Monoclinic TiZrTaNbS8 from first principles

TiZrTaNbS8 was derived from HfZrTa2S8 (P2/m; itself made from HfS2 by substitution) by making a 1 + 1 superlattice of Ta and Nb (001) planes (on the ordered crystal's own axes), then replacing Hf by Ti.

How was it computed?
Structure relaxed by PBE+D3(BJ) in the program VASP.

Computing times, on virtual CPUs of a shared server
Method | k-points | One run
PBE+D3(BJ) (VASP) | 9×5×3 | 3.8 min on 2 CPUs
One run is the wall time to compute the 12-atom cell from scratch, at fixed geometry with those k-points, plus any analysis of its bands, orbitals and charges, which differs between methods.

The density of states is a broadened average over interpolated bands, and can be 20% or more from the value at the Fermi level itself. The formation energy's elemental references include the S8 molecule.

Where are the atoms?
The crystal is monoclinic (P2/m). Its primitive cell in POSCAR format:
TiZrTaNbS8
1.0
0 -3.397 0
-5.9104 0 -0.0007
0.0249 0 -11.3692
S Zr Ti Nb Ta
8 1 1 1 1
Direct
0.5 0.8426 0.6347
0 0.6628 0.8723
0.5 0.8294 0.1304
0 0.6771 0.3638
0 0.3229 0.6362
0.5 0.1706 0.8696
0 0.3372 0.1277
0.5 0.1574 0.3653
0.5 0.5 0.5
0.5 0.5 0
0 0 0
0 0 0.5

What does the calculation predict?
Property | PBE+D3(BJ)
Formation energy (eV/atom) | −1.321
Volume per atom (Å³) | 19.02
Density of states within 0.4 eV of E_F (states/eV per atom) | 0.40

It has no band gap in PBE+D3(BJ), and the states at the Fermi level are mainly Nb d, S p and Ti d.